Orthorhombic KMgVF6 from first principles

The starting structure is that of RbMgCoF6 (Imma), with Co replaced by V, and Rb replaced by K.

VASP relaxed the atoms and the lattice in PBE+U, with PBE PAW potentials (F, Mg, K_sv, V_pv), a 520 eV cutoff, Gaussian smearing of 0.05 eV, U = 3.25 eV on V d and 4×4×4 k-points along the computed cell's own vectors. r2SCAN was run once at that geometry, with no U, from the same starting spins. The spins are collinear and spin–orbit coupling is left out, so no moment has an orbital part. An atom's moment is the part within a sphere round it, so the atoms' moments needn't add up to the cell's. In a test, such moments on V to Ni lay typically 0.2 to 0.4 μB from measured ordered moments. In a test, a search of spin orders like the one below ended with antiparallel spins for three in four known antiferromagnets, and with parallel ones for seven in eight ferromagnets.

Computing times, on virtual CPUs of a shared server
Method | k-points | Work | Runs | Total CPU time
PBE+U (VASP) | 4×4×4 | 1 cell of 18 atoms, relaxed | 5 | 3.1 h
r2SCAN (VASP) | 4×4×4 | 1 cell of 18 atoms, fixed geometry | 1 | 2.3 h
A total includes any relaxation, mostly from another method's geometry, and further runs for band edges, spin states, other properties or references, whose cells and meshes can differ.

A machine-learned potential finds that the relaxed structure, once disturbed, distorts and gains about 8 meV per atom or more. The PBE+U formation energy is against the pure elements, each relaxed by the same method but with no U on V. It includes the fitted corrections of Wang et al. (2021) that the Materials Project uses: −0.462 eV for each F and −1.700 eV for each V. In a test on known compounds, such values lay typically 0.05 eV per atom from measured enthalpies, and over 0.18 in one case of ten. It doesn't show whether the crystal is stable against other compounds.

The crystal is orthorhombic (Imma). Its 18-atom cell in extended XYZ format, in Å:
18
Lattice="-3.6258 3.7552 5.225 3.6258 -3.7552 5.225 3.6258 3.7552 -5.225" pbc="T T T"
F 0 5.633 0.735
F 3.626 1.878 1.886
F 2.208 3.334 3.953
F 1.418 4.176 -1.272
F -2.208 3.334 3.953
F 2.208 0.421 3.953
F 3.626 -1.878 4.49
F 0 1.878 3.339
F 1.418 0.421 1.272
F 2.208 -0.421 6.497
F 5.833 0.421 1.272
F 1.418 3.334 1.272
Mg -1.813 1.878 2.613
Mg 1.813 1.878 2.613
K 0 1.878 6.094
K 3.626 1.878 -0.869
V 0 3.755 0
V 0 0 0

Spin moments in μB, in the same order of atoms:
PBE+U: 0.01 0.00 0.00 0.00 0.00 0.00 0.01 0.00 0.00 0.00 0.00 0.00 0.00 0.00 0.00 0.00 1.90 1.90
r2SCAN: 0.02 0.00 0.00 0.00 0.00 0.00 0.02 0.00 0.00 0.00 0.00 0.00 0.00 0.00 0.00 0.00 1.86 1.86

Net spin moment of the 18-atom cell: PBE+U gives 4.00 μB, r2SCAN gives 4.00 μB
Formation energy: PBE+U gives −3.428 eV/atom
Volume: PBE+U gives 15.81 Å³ per atom

In PBE+U the state given has parallel spins, and a gap at the computed k-points. Its spins started with sizes of 3 μB on V. The crystal was first relaxed from a start with parallel spins, and one other pattern of signs was then tried at that geometry. The first state is the one given. The other had antiparallel spins that cancel, and lay within 1 meV per atom of V of it, above or below. So small a difference leaves the true order open. The relaxation kept the symmetry of the atoms and their starting spins. Any distortions of under 0.02 Å were then averaged out.